Y2Pd3ZnSi4 (P-4m2)

The starting structure is a calculated one from the Alexandria database (agm004520366).

Our DFT code relaxed the cell in r2SCAN, with our DFT code's soft PAW datasets, plane waves to 500 eV, Gaussian smearing of 0.1 eV. A copy was also relaxed with the hybrid HSE06 (our DFT code), PBEsol (our DFT code) and the machine-learned potential PET-OMAD-S.

Computing times, on virtual CPUs of a shared AMD EPYC server
Method | k-points | One run
r2SCAN (our DFT code) | 8×8×3 | 49 s on 1 CPU
r2SCAN (VASP) | 8×8×3 | not given
PBEsol (our DFT code) | 8×8×3 | 35 s on 1 CPU
r2SCAN+D3(BJ) (our DFT code) | 8×8×3 | 36 s on 1 CPU
OFR2 (VASP) | 8×8×3 | not given
HSE06 (our DFT code) | 8×8×3 | 51 s on 6 CPUs
PET-OMAD-S | n/a | under 1 s on 1 CPU
One run is the wall time to compute the 10-atom cell from scratch, at fixed geometry with those k-points, plus any analysis of its bands, orbitals and charges, which differs between methods.

HSE06 tends to make a metal's bands too wide and its moments too large, so a GGA is often nearer to measurement. The density of states is a broadened average over interpolated bands, and can be 20% or more from the value at the Fermi level itself.

The crystal is tetragonal (P-4m2). Its primitive cell in extended XYZ format, in Å:
10
Lattice="-4.0884 0 0 0 -4.0884 0 0 0 10.2044" pbc="T T T"
Si -2.044 -2.044 5.102
Si 0 0 5.102
Si 0 -2.044 8.772
Si -2.044 0 1.433
Zn -2.044 -2.044 0
Y 0 -2.044 2.551
Y -2.044 0 7.654
Pd 0 0 0
Pd 0 -2.044 6.383
Pd -2.044 0 3.821

Property | Method and value
Formation energy (eV/atom) | r2SCAN gives −0.837, HSE06 gives −0.910, PBEsol gives −0.871, PET-OMAD-S gives −0.880
Volume per atom (Å³) | r2SCAN gives 17.06, HSE06 gives 17.03, PBEsol gives 16.73, PET-OMAD-S gives 16.76
Bulk modulus (GPa) | HSE06 gives 131, PBEsol gives 136, PET-OMAD-S gives 126
Density of states at E_F (states/eV per atom) | r2SCAN gives 0.29, HSE06 gives 0.24, PBEsol gives 0.30
Highest phonon at Γ (cm⁻¹) | HSE06 gives 372, PBEsol gives 382, PET-OMAD-S gives 376

It has no band gap in r2SCAN. It has none in HSE06 either.

At 0 K, PBEsol finds no imaginary vibration at the zone centre.